Relaxed structures: Ge3Bi2Te6

Biaxial strain was applied to Ge3Bi2Te6 in the (0001) plane. Positive strain is tensile. The atoms and the rest of the lattice relaxed, so that the only stress is the imposed one.

Ge3Bi2Te6 (R3m), relaxed in LDA (CP2K):
{"group": "R3m", "cell": {"a": 4.214, "c": 62.449}, "sites": [["Bi", "3a", 0, 0, 0.0038], ["Bi", "3a", 0, 0, 0.2703], ["Ge", "3a", 0, 0, 0.4545], ["Ge", "3a", 0, 0, 0.5419], ["Ge", "3a", 0, 0, 0.732], ["Te", "3a", 0, 0, 0.088], ["Te", "3a", 0, 0, 0.1864], ["Te", "3a", 0, 0, 0.3665], ["Te", "3a", 0, 0, 0.6374], ["Te", "3a", 0, 0, 0.8101], ["Te", "3a", 0, 0, 0.9081]]}

Ge3Bi2Te6 (R3m), -0.5% biaxial strain in the (0001) plane, relaxed in r2SCAN+rVV10 (VASP):
{"group": "R3m", "cell": {"a": 4.223, "c": 65.062}, "sites": [["Bi", "3a", 0, 0, 0.0034], ["Bi", "3a", 0, 0, 0.2713], ["Ge", "3a", 0, 0, 0.4536], ["Ge", "3a", 0, 0, 0.5432], ["Ge", "3a", 0, 0, 0.7314], ["Te", "3a", 0, 0, 0.0865], ["Te", "3a", 0, 0, 0.1885], ["Te", "3a", 0, 0, 0.3651], ["Te", "3a", 0, 0, 0.6377], ["Te", "3a", 0, 0, 0.8083], ["Te", "3a", 0, 0, 0.91]]}

Ge3Bi2Te6 (R3m), -0.5% biaxial strain in the (0001) plane, relaxed in rev-vdW-DF2 (VASP):
{"group": "R3m", "cell": {"a": 4.257, "c": 64.25}, "sites": [["Bi", "3a", 0, 0, 0.0035], ["Bi", "3a", 0, 0, 0.2707], ["Ge", "3a", 0, 0, 0.4547], ["Ge", "3a", 0, 0, 0.542], ["Ge", "3a", 0, 0, 0.7319], ["Te", "3a", 0, 0, 0.0876], ["Te", "3a", 0, 0, 0.1867], ["Te", "3a", 0, 0, 0.3656], ["Te", "3a", 0, 0, 0.6374], ["Te", "3a", 0, 0, 0.81], ["Te", "3a", 0, 0, 0.9089]]}

Ge3Bi2Te6 (R3m), -0.5% biaxial strain in the (0001) plane, relaxed in LDA (CP2K):
{"group": "R3m", "cell": {"a": 4.193, "c": 62.777}, "sites": [["Bi", "3a", 0, 0, 0.7297], ["Bi", "3a", 0, 0, 0.9962], ["Ge", "3a", 0, 0, 0.268], ["Ge", "3a", 0, 0, 0.458], ["Ge", "3a", 0, 0, 0.5455], ["Te", "3a", 0, 0, 0.092], ["Te", "3a", 0, 0, 0.19], ["Te", "3a", 0, 0, 0.3626], ["Te", "3a", 0, 0, 0.6334], ["Te", "3a", 0, 0, 0.8136], ["Te", "3a", 0, 0, 0.912]]}

Ge3Bi2Te6 (R3m), +0.5% biaxial strain in the (0001) plane, relaxed in r2SCAN+rVV10 (VASP):
{"group": "R3m", "cell": {"a": 4.265, "c": 64.322}, "sites": [["Bi", "3a", 0, 0, 0.0035], ["Bi", "3a", 0, 0, 0.2712], ["Ge", "3a", 0, 0, 0.4539], ["Ge", "3a", 0, 0, 0.5428], ["Ge", "3a", 0, 0, 0.7316], ["Te", "3a", 0, 0, 0.0866], ["Te", "3a", 0, 0, 0.1881], ["Te", "3a", 0, 0, 0.365], ["Te", "3a", 0, 0, 0.6377], ["Te", "3a", 0, 0, 0.8086], ["Te", "3a", 0, 0, 0.9099]]}

Ge3Bi2Te6 (R3m), +0.5% biaxial strain in the (0001) plane, relaxed in rev-vdW-DF2 (VASP):
{"group": "R3m", "cell": {"a": 4.3, "c": 63.565}, "sites": [["Bi", "3a", 0, 0, 0.7294], ["Bi", "3a", 0, 0, 0.9966], ["Ge", "3a", 0, 0, 0.268], ["Ge", "3a", 0, 0, 0.4581], ["Ge", "3a", 0, 0, 0.545], ["Te", "3a", 0, 0, 0.0911], ["Te", "3a", 0, 0, 0.1898], ["Te", "3a", 0, 0, 0.3626], ["Te", "3a", 0, 0, 0.6345], ["Te", "3a", 0, 0, 0.8134], ["Te", "3a", 0, 0, 0.9124]]}

Ge3Bi2Te6 (R3m), +0.5% biaxial strain in the (0001) plane, relaxed in LDA (CP2K):
{"group": "R3m", "cell": {"a": 4.235, "c": 62.123}, "sites": [["Bi", "3a", 0, 0, 0.0038], ["Bi", "3a", 0, 0, 0.2703], ["Ge", "3a", 0, 0, 0.4546], ["Ge", "3a", 0, 0, 0.5419], ["Ge", "3a", 0, 0, 0.7321], ["Te", "3a", 0, 0, 0.088], ["Te", "3a", 0, 0, 0.1863], ["Te", "3a", 0, 0, 0.3664], ["Te", "3a", 0, 0, 0.6374], ["Te", "3a", 0, 0, 0.8101], ["Te", "3a", 0, 0, 0.9081]]}

Ge3Bi2Te6 (R3m), +1% biaxial strain in the (0001) plane, relaxed in r2SCAN+rVV10 (VASP):
{"group": "R3m", "cell": {"a": 4.286, "c": 63.963}, "sites": [["Bi", "3a", 0, 0, 0.0034], ["Bi", "3a", 0, 0, 0.2711], ["Ge", "3a", 0, 0, 0.4541], ["Ge", "3a", 0, 0, 0.5428], ["Ge", "3a", 0, 0, 0.7317], ["Te", "3a", 0, 0, 0.0867], ["Te", "3a", 0, 0, 0.188], ["Te", "3a", 0, 0, 0.365], ["Te", "3a", 0, 0, 0.6376], ["Te", "3a", 0, 0, 0.8088], ["Te", "3a", 0, 0, 0.9099]]}

Ge3Bi2Te6 (R3m), +1% biaxial strain in the (0001) plane, relaxed in rev-vdW-DF2 (VASP):
{"group": "R3m", "cell": {"a": 4.321, "c": 63.244}, "sites": [["Bi", "3a", 0, 0, 0.7295], ["Bi", "3a", 0, 0, 0.9966], ["Ge", "3a", 0, 0, 0.268], ["Ge", "3a", 0, 0, 0.4582], ["Ge", "3a", 0, 0, 0.5449], ["Te", "3a", 0, 0, 0.0911], ["Te", "3a", 0, 0, 0.1897], ["Te", "3a", 0, 0, 0.3626], ["Te", "3a", 0, 0, 0.6346], ["Te", "3a", 0, 0, 0.8135], ["Te", "3a", 0, 0, 0.9124]]}

Ge3Bi2Te6 (R3m), +1% biaxial strain in the (0001) plane, relaxed in LDA (CP2K):
{"group": "R3m", "cell": {"a": 4.256, "c": 61.804}, "sites": [["Bi", "3a", 0, 0, 0.7297], ["Bi", "3a", 0, 0, 0.9962], ["Ge", "3a", 0, 0, 0.2679], ["Ge", "3a", 0, 0, 0.4582], ["Ge", "3a", 0, 0, 0.5453], ["Te", "3a", 0, 0, 0.0919], ["Te", "3a", 0, 0, 0.1898], ["Te", "3a", 0, 0, 0.3626], ["Te", "3a", 0, 0, 0.6336], ["Te", "3a", 0, 0, 0.8137], ["Te", "3a", 0, 0, 0.912]]}

Ge3Bi2Te6 (R3m), +1% biaxial strain in the (0001) plane, other dimensions held, relaxed in r2SCAN+rVV10 (VASP):
{"group": "R3m", "cell": {"a": 4.286, "c": 64.683}, "sites": [["Bi", "3a", 0, 0, 0.0033], ["Bi", "3a", 0, 0, 0.2715], ["Ge", "3a", 0, 0, 0.4537], ["Ge", "3a", 0, 0, 0.5433], ["Ge", "3a", 0, 0, 0.7313], ["Te", "3a", 0, 0, 0.0861], ["Te", "3a", 0, 0, 0.1888], ["Te", "3a", 0, 0, 0.3645], ["Te", "3a", 0, 0, 0.6377], ["Te", "3a", 0, 0, 0.8082], ["Te", "3a", 0, 0, 0.9106]]}

Ge3Bi2Te6 (R3m), +1% biaxial strain in the (0001) plane, other dimensions held, relaxed in rev-vdW-DF2 (VASP):
{"group": "R3m", "cell": {"a": 4.321, "c": 63.952}, "sites": [["Bi", "3a", 0, 0, 0.7292], ["Bi", "3a", 0, 0, 0.9967], ["Ge", "3a", 0, 0, 0.2681], ["Ge", "3a", 0, 0, 0.4579], ["Ge", "3a", 0, 0, 0.5451], ["Te", "3a", 0, 0, 0.0906], ["Te", "3a", 0, 0, 0.19], ["Te", "3a", 0, 0, 0.3626], ["Te", "3a", 0, 0, 0.635], ["Te", "3a", 0, 0, 0.813], ["Te", "3a", 0, 0, 0.9127]]}

Ge3Bi2Te6 (R3m), +1% biaxial strain in the (0001) plane, other dimensions held, relaxed in LDA (CP2K):
{"group": "R3m", "cell": {"a": 4.256, "c": 62.444}, "sites": [["Bi", "3a", 0, 0, 0.7295], ["Bi", "3a", 0, 0, 0.9964], ["Ge", "3a", 0, 0, 0.2681], ["Ge", "3a", 0, 0, 0.4579], ["Ge", "3a", 0, 0, 0.5454], ["Te", "3a", 0, 0, 0.0914], ["Te", "3a", 0, 0, 0.1901], ["Te", "3a", 0, 0, 0.3625], ["Te", "3a", 0, 0, 0.634], ["Te", "3a", 0, 0, 0.8133], ["Te", "3a", 0, 0, 0.9123]]}
